Relaxed structures: PtTeCl2

In PtTeCl2, every Cl atom was replaced by F, Br or I. Each began in the structure of PtTeCl2, and the atoms and the lattice relaxed within its symmetry.

PtTeCl2 (P21/m), relaxed in r2SCAN+rVV10+SOC (our DFT code):
{"group": "P2_1/m", "cell": {"a": 7.457, "b": 3.712, "c": 7.86, "beta": 111.82}, "sites": [["Cl", "2e", 0.2306, 0.75, 0.5454], ["Cl", "2e", 0.4062, 0.75, 0.1242], ["Pt", "2e", 0.2115, 0.25, 0.1628], ["Te", "2e", 0.005, 0.75, 0.2175]]}

PtTeCl2 (P21/m), relaxed in rev-vdW-DF2 (CP2K) (doubtful: it relaxed to a cell whose proportions differ from the given one's by over 8%):
{"group": "P2_1/m", "cell": {"a": 7.563, "b": 3.774, "c": 7.817, "beta": 111.11}, "sites": [["Cl", "2e", 0.1234, 0.25, 0.3962], ["Cl", "2e", 0.4266, 0.75, 0.7698], ["Pt", "2e", 0.1633, 0.75, 0.2099], ["Te", "2e", 0.2234, 0.25, 0.0076]]}

PtTeF2 (P21/m), relaxed in rVV10 (our DFT code):
{"group": "P2_1/m", "cell": {"a": 5.813, "b": 3.673, "c": 7.172, "beta": 112.55}, "sites": [["F", "2e", 0.3139, 0.25, 0.5555], ["F", "2e", 0.3442, 0.75, 0.878], ["Pt", "2e", 0.1022, 0.25, 0.8155], ["Te", "2e", 0.2211, 0.25, 0.2374]]}

PtTeF2 (P21/m), relaxed in r2SCAN+rVV10+SOC (our DFT code):
{"group": "P2_1/m", "cell": {"a": 5.875, "b": 3.597, "c": 6.996, "beta": 111.21}, "sites": [["F", "2e", 0.2405, 0.25, 0.5498], ["F", "2e", 0.3573, 0.75, 0.8855], ["Pt", "2e", 0.1264, 0.25, 0.8268], ["Te", "2e", 0.1898, 0.25, 0.2269]]}

PtTeF2 (P21/m), relaxed in rev-vdW-DF2 (CP2K):
{"group": "P2_1/m", "cell": {"a": 5.812, "b": 3.688, "c": 7.058, "beta": 110.65}, "sites": [["F", "2e", 0.2739, 0.25, 0.5645], ["F", "2e", 0.3563, 0.75, 0.889], ["Pt", "2e", 0.1253, 0.25, 0.8245], ["Te", "2e", 0.1986, 0.25, 0.2269]]}

PtTeBr2 (P21/m), relaxed in rVV10 (our DFT code):
{"group": "P2_1/m", "cell": {"a": 7.526, "b": 3.871, "c": 8.727, "beta": 112.75}, "sites": [["Br", "2e", 0.1449, 0.25, 0.3926], ["Br", "2e", 0.394, 0.75, 0.7717], ["Pt", "2e", 0.1689, 0.75, 0.1999], ["Te", "2e", 0.2233, 0.25, 0.0195]]}

PtTeBr2 (P21/m), relaxed in r2SCAN+rVV10+SOC (our DFT code):
{"group": "P2_1/m", "cell": {"a": 7.67, "b": 3.787, "c": 8.464, "beta": 111.44}, "sites": [["Br", "2e", 0.1248, 0.25, 0.3845], ["Br", "2e", 0.4253, 0.75, 0.7698], ["Pt", "2e", 0.1597, 0.75, 0.1948], ["Te", "2e", 0.2173, 0.25, 0.0144]]}

PtTeBr2 (P21/m), relaxed in rev-vdW-DF2 (CP2K):
{"group": "P2_1/m", "cell": {"a": 7.509, "b": 3.854, "c": 8.691, "beta": 111.91}, "sites": [["Br", "2e", 0.1431, 0.25, 0.3862], ["Br", "2e", 0.4002, 0.75, 0.7714], ["Pt", "2e", 0.1663, 0.75, 0.1957], ["Te", "2e", 0.2193, 0.25, 0.0113]]}

PtTeI2 (P21/m), relaxed in rVV10 (our DFT code):
{"group": "P2_1/m", "cell": {"a": 8.061, "b": 4.011, "c": 8.496, "beta": 105.3}, "sites": [["I", "2e", 0.171, 0.25, 0.3935], ["I", "2e", 0.4434, 0.75, 0.767], ["Pt", "2e", 0.0101, 0.25, 0.7984], ["Te", "2e", 0.1926, 0.75, 0.9659]]}

PtTeI2 (P21/m), relaxed in r2SCAN+rVV10+SOC (our DFT code):
{"group": "P2_1/m", "cell": {"a": 7.92, "b": 3.93, "c": 8.833, "beta": 106.69}, "sites": [["I", "2e", 0.1627, 0.25, 0.3786], ["I", "2e", 0.422, 0.75, 0.7715], ["Pt", "2e", 0.0114, 0.25, 0.8119], ["Te", "2e", 0.192, 0.75, 0.9762]]}

PtTeI2 (P21/m), relaxed in rev-vdW-DF2 (CP2K):
{"group": "P2_1/m", "cell": {"a": 7.885, "b": 4.002, "c": 8.924, "beta": 107.53}, "sites": [["I", "2e", 0.1658, 0.25, 0.3835], ["I", "2e", 0.4288, 0.75, 0.7703], ["Pt", "2e", 0.0105, 0.25, 0.8119], ["Te", "2e", 0.1964, 0.75, 0.9822]]}

PtTeBr2 (P21/m), held on the lattice of PtTeCl2, relaxed in r2SCAN+rVV10 (our DFT code):
{"group": "P2_1/m", "cell": {"a": 7.484, "b": 3.712, "c": 7.849, "beta": 111.95}, "sites": [["Br", "2e", 0.2397, 0.75, 0.5521], ["Br", "2e", 0.4139, 0.75, 0.1312], ["Pt", "2e", 0.1995, 0.25, 0.1669], ["Te", "2e", 0.0146, 0.25, 0.792]]}

PtTeBr2 (P21/m), held on the lattice of PtTeCl2, relaxed in rVV10 (our DFT code):
{"group": "P2_1/m", "cell": {"a": 7.685, "b": 3.794, "c": 7.705, "beta": 111.62}, "sites": [["Br", "2e", 0.2421, 0.75, 0.5716], ["Br", "2e", 0.413, 0.75, 0.1321], ["Pt", "2e", 0.2013, 0.25, 0.1707], ["Te", "2e", 0.0114, 0.25, 0.7866]]}

PtTeBr2 (P21/m), held on the lattice of PtTeCl2, relaxed in r2SCAN+rVV10+SOC (our DFT code):
{"group": "P2_1/m", "cell": {"a": 7.459, "b": 3.712, "c": 7.859, "beta": 111.81}, "sites": [["Br", "2e", 0.2404, 0.75, 0.5511], ["Br", "2e", 0.4147, 0.75, 0.1321], ["Pt", "2e", 0.1998, 0.25, 0.1671], ["Te", "2e", 0.016, 0.25, 0.7929]]}

PtTeBr2 (P21/m), held on the lattice of PtTeCl2, relaxed in rev-vdW-DF2 (CP2K) (doubtful: it relaxed to a cell whose proportions differ from the given one's by over 8%):
{"group": "P2_1/m", "cell": {"a": 7.562, "b": 3.774, "c": 7.818, "beta": 111.09}, "sites": [["Br", "2e", 0.1372, 0.25, 0.4081], ["Br", "2e", 0.4234, 0.75, 0.7585], ["Pt", "2e", 0.1711, 0.75, 0.2002], ["Te", "2e", 0.2117, 0.25, 0.9867]]}
